TaNbTe4 (R3m)

TaNbTe4 was built from TaS2 (R3m) by making a 1 + 1 superlattice of Ta and Nb (0001) planes, then replacing S by Te.

r2SCAN+D3(BJ): meta-GGA DFT (our DFT code), gave the structure
HSE06+D3(BJ): hybrid DFT (our DFT code), relaxed for itself
rVV10: plane-wave DFT (our DFT code), relaxed for itself

Computing times, on virtual CPUs of a shared AMD EPYC server
Method | k-points | One run
r2SCAN+D3(BJ) (our DFT code) | 10×10×10 | 3.2 min on 1 CPU
rVV10 (our DFT code) | 10×10×10 | 2.2 min on 1 CPU
r2SCAN (our DFT code) | 10×10×10 | 1.9 min on 1 CPU
SCAN+rVV10 (VASP) | 10×10×10 | not given
HISS+SOC (our DFT code) | 8×8×8 | 19 min on 16 CPUs
HSE06+D3(BJ) (our DFT code) | 8×8×8 | 1.8 min on 8 CPUs
One run is the wall time to compute the 6-atom cell from scratch, at fixed geometry with those k-points, plus any analysis of its bands, orbitals and charges, which differs between methods.

HSE06+D3(BJ) (our DFT code): In tests on layered crystals, this functional made a layer's own lattice about 1% too small, and put the layers about 3% too close. HSE06+D3(BJ) tends to make a metal's bands too wide and its moments too large, so a GGA is often nearer to measurement. The density of states is a broadened average over interpolated bands, and can be 20% or more from the value at the Fermi level itself.

Formation energy (eV/atom): r2SCAN+D3(BJ) gives −0.452, HSE06+D3(BJ) gives −0.492, rVV10 gives −0.301
Volume per atom (Å³): r2SCAN+D3(BJ) gives 26.77, HSE06+D3(BJ) gives 23.94, rVV10 gives 27.87
Bulk modulus (GPa): r2SCAN+D3(BJ) gives 38, rVV10 gives 39
Density of states at E_F (states/eV per atom): r2SCAN+D3(BJ) gives 0.70, HSE06+D3(BJ) gives 0.49, rVV10 gives 0.79
Shear modulus (GPa): r2SCAN+D3(BJ) gives 27, rVV10 gives 24
Highest phonon at Γ (cm⁻¹): rVV10 gives 241

It has no band gap in r2SCAN+D3(BJ), and the states at the Fermi level are mainly Ta d, Nb d and Te p. It has none in HISS+SOC or HSE06+D3(BJ) either.

At 0 K, rVV10 finds no imaginary vibration at the zone centre.

data_TaNbTe4
_symmetry_space_group_name_H-M 'R3m'
_symmetry_Int_Tables_number 160
_cell_length_a 3.685
_cell_length_b 3.685
_cell_length_c 40.976
_cell_angle_alpha 90
_cell_angle_beta 90
_cell_angle_gamma 120
loop_
_atom_site_label
_atom_site_fract_x
_atom_site_fract_y
_atom_site_fract_z
Te1 0 0 0.289
Te2 0 0 0.4554
Te3 0 0 0.5433
Te4 0 0 0.711
Nb1 0 0 0.0001
Ta1 0 0 0.1658